Ba4Sr8MgIn3 (I4mm)

Ba4Sr8MgIn3 was modelled from BaCa2Mg (P4mm) by replacing Ca by Sr, then replacing 75% of the Mg by In in an ordered pattern.

We optimised the atoms and lattice with plane-wave r2SCAN in our DFT code, keeping the symmetry. We then ran the hybrid HSE06 (our DFT code) and the hybrid HISS+SOC (our DFT code) on the result. For comparison we relaxed it with PBEsol (our DFT code).

Computing times, on virtual CPUs of a shared AMD EPYC server
Method | k-points | One run
r2SCAN (our DFT code) | 4×4×4 | 1.8 min on 2 CPUs
r2SCAN (VASP) | 4×4×4 | not given
PBEsol (our DFT code) | 4×4×4 | 1.7 min on 1 CPU
r2SCAN+SOC (our DFT code) | 4×4×4 | 4 min on 8 CPUs
HSE06 (our DFT code) | 4×4×4 | 3.1 min on 12 CPUs
HISS+SOC (our DFT code) | 4×4×4 | 9.3 min on 16 CPUs
One run is the wall time to compute the 16-atom cell from scratch, at fixed geometry with those k-points, plus any analysis of its bands, orbitals and charges, which differs between methods.

HSE06 tends to make a metal's bands too wide and its moments too large, so a GGA is often nearer to measurement. HISS+SOC tends to make a metal's bands too wide and its moments too large, so a GGA is often nearer to measurement. HISS is a doubly range-separated hybrid on PBE, with exact exchange only at middle range. The density of states is a broadened average over interpolated bands, and can be 20% or more from the value at the Fermi level itself.

data_Ba4Sr8MgIn3
_symmetry_space_group_name_H-M 'I4mm'
_symmetry_Int_Tables_number 107
_cell_length_a 8.478
_cell_length_b 8.478
_cell_length_c 21.286
_cell_angle_alpha 90
_cell_angle_beta 90
_cell_angle_gamma 90
loop_
_atom_site_label
_atom_site_fract_x
_atom_site_fract_y
_atom_site_fract_z
In1 0 0 0.3659
In2 0 0.5 0.3661
Mg1 0 0 0.8654
Sr1 0.2449 0.2449 0.4516
Sr2 0 0 0.6047
Sr3 0 0.5 0.1001
Sr4 0 0 0.0983
Ba1 0.245 0.245 0.2649

Formation energy (eV/atom): r2SCAN gives −0.228, PBEsol gives −0.187
Volume per atom (Å³): r2SCAN gives 47.81, PBEsol gives 44.41
Bulk modulus (GPa): PBEsol gives 16
Density of states within 0.4 eV of E_F (states/eV per atom): r2SCAN gives 0.95, HSE06 gives 0.80, PBEsol gives 1.07, HISS+SOC gives 0.78
Shear modulus (GPa): PBEsol gives 10
Debye temperature from elasticity (K): PBEsol gives 150

It has no band gap in r2SCAN. It has none in HSE06 or HISS+SOC either.

At 0 K, PBEsol finds no imaginary vibration at the zone centre. Its r2SCAN energy of mixing from BaSr2Mg and BaSr2In in the P4mm structure is −5 meV/atom.